Orthorhombic Zr3Pt2PdAlIn2 from first principles

This crystal was built from Zr3Rh2PdAl3 (P-62m) by replacing 66.7% of the Al by In in an ordered pattern, then replacing Rh by Pt.

Method
Structure relaxed by r2SCAN in our DFT code. Relaxed separately: the hybrid HSE06 (our DFT code) and PBEsol (our DFT code).

Computing times, on virtual CPUs of a shared AMD EPYC server
Method | k-points | One run
r2SCAN (our DFT code) | 5×5×10 | 80 s on 1 CPU
PBEsol (our DFT code) | 5×5×10 | 57 s on 1 CPU
r2SCAN+rVV10 (VASP) | 5×5×10 | not given
MS-B86bl (VASP) | 5×5×10 | not given
HSE06 (our DFT code) | 5×5×10 | 52 s on 8 CPUs
PBEsol+DMFT (w2dynamics) | 10×6×6 | not given
One run is the wall time to compute the 9-atom cell from scratch, at fixed geometry with those k-points, plus any analysis of its bands, orbitals and charges, which differs between methods. DMFT's k-points and times are for primitive cells, which can have fewer atoms, and one run covers its bands and all the iterations of its loop.

A machine-learned potential finds that this structure, once disturbed, distorts and gains at least 13 meV per atom. HSE06 tends to make a metal's bands too wide and its moments too large, so a GGA is often nearer to measurement. The density of states is a broadened average over interpolated bands, and can be 20% or more from the value at the Fermi level itself.

Structure
data_Zr3Pt2PdAlIn2
_symmetry_space_group_name_H-M 'Amm2'
_symmetry_Int_Tables_number 38
_cell_length_a 3.628
_cell_length_b 12.855
_cell_length_c 7.301
_cell_angle_alpha 90
_cell_angle_beta 90
_cell_angle_gamma 90
loop_
_atom_site_label
_atom_site_fract_x
_atom_site_fract_y
_atom_site_fract_z
In1 0.5 0.131 0.1313
Al1 0.5 0 0.7386
Zr1 0 0.302 0.2929
Zr2 0 0 0.4117
Pt1 0.5 0.339 0.0116
Pd1 0 0 0.9782

Properties
Property | r2SCAN | HSE06 | PBEsol
Formation energy (eV/atom) | −0.931 | −0.999 | −0.862
Volume per atom (Å³) | 18.92 | 18.81 | 18.49
Bulk modulus (GPa) | 146 | n/a | 151
Density of states within 0.4 eV of E_F (states/eV per atom) | 0.37 | 0.26 | 0.43
Shear modulus (GPa) | 68 | n/a | 67

It has no band gap in r2SCAN. It has none in HSE06 either. The machine-learned potential MACE-MPA-0 disagrees on the shear modulus, giving 44 GPa. Dynamical mean-field theory (PBEsol+DMFT in w2dynamics; U = 5.1 eV and J = 0.7 eV on Pd d) describes the paramagnet at 600 K. Such results depend on U and J. The paramagnet is a Fermi liquid. It has a mass enhancement of 1.0 and no large unscreened d moment.

Stability
At 0 K, PBEsol finds no imaginary vibration at the zone centre, though the machine-learned potential MACE-MPA-0 finds it unstable, with imaginary vibration in a supercell of 18 atoms (down to 67i cm⁻¹).